Computed properties of ScCo2Al2 (I4/mmm)

This crystal was derived from YCo2Ga2 (I4/mmm) by replacing Y by Sc, then replacing Ga by Al.

We optimised the atoms and lattice with plane-wave r2SCAN in VASP, keeping the symmetry. We then ran the hybrid HSE06 (VASP) on the result. For comparison we relaxed it with PBEsol (VASP) and the machine-learned potential PET-OMat-S.

Computing times, on virtual CPUs of a shared AMD EPYC server
Method | k-points | One run
r2SCAN (VASP) | 11×11×11 | not given
r2SCAN (GPAW) | 11×11×11 | 4.9 min on 8 CPUs
PBEsol (VASP) | 11×11×11 | not given
revTPSS (VASP) | 11×11×11 | not given
TASK (VASP) | 11×11×11 | not given
HSE06 (VASP) | 10×10×10 | not given
PET-OMat-S | n/a | under 1 s on 1 CPU
PBEsol+DMFT (w2dynamics) | 10×10×10 | not given
One run is the wall time to compute the 5-atom cell from scratch, at fixed geometry with those k-points, plus any analysis of its bands, orbitals and charges, which differs between methods. HSE06 (VASP) takes its exact exchange from every second k-point along each axis. DMFT's k-points and times are for primitive cells, which can have fewer atoms, and one run covers its bands and all the iterations of its loop.

The properties listed below are for a state with no moment on Co. HSE06 tends to make a metal's bands too wide and its moments too large, so a GGA is often nearer to measurement. The density of states is a broadened average over interpolated bands, and can be 20% or more from the value at the Fermi level itself.

The crystal is tetragonal (I4/mmm). Its primitive cell in JSON:
{"lattice_angstrom": [[0.0, -4.0114, 0.0], [-4.0114, 0.0, 0.0], [2.0057, -2.0057, -4.6769]], "species": ["Co", "Co", "Al", "Al", "Sc"], "fractional": [[0.75, 0.75, 0.5], [0.25, 0.25, 0.5], [0.3639, 0.6361, 0.2722], [0.6361, 0.3639, 0.7278], [0.0, 0.0, 0.0]]}

Property | Method and value
Formation energy (eV/atom) | r2SCAN gives −0.233, PBEsol gives −0.278, PET-OMat-S gives −0.293
Volume per atom (Å³) | r2SCAN gives 15.05, PBEsol gives 14.92, PET-OMat-S gives 15.42
Bulk modulus (GPa) | PET-OMat-S gives 112
Density of states within 0.4 eV of E_F (states/eV per atom) | r2SCAN gives 0.56, HSE06 gives 0.38, PBEsol gives 0.69

It has no band gap in r2SCAN, and the states at the Fermi level are mainly Co d and Sc d. It has none in HSE06 either. Dynamical mean-field theory (PBEsol+DMFT in w2dynamics; U = 7.3 eV and J = 0.88 eV on Co d) describes the paramagnet at 600 K. Such results depend on U and J. The paramagnet is a Fermi liquid. It has a mass enhancement of 1.2 and no large unscreened d moment.

At 0 K, PET-OMat-S finds no imaginary vibration in a supercell of 40 atoms.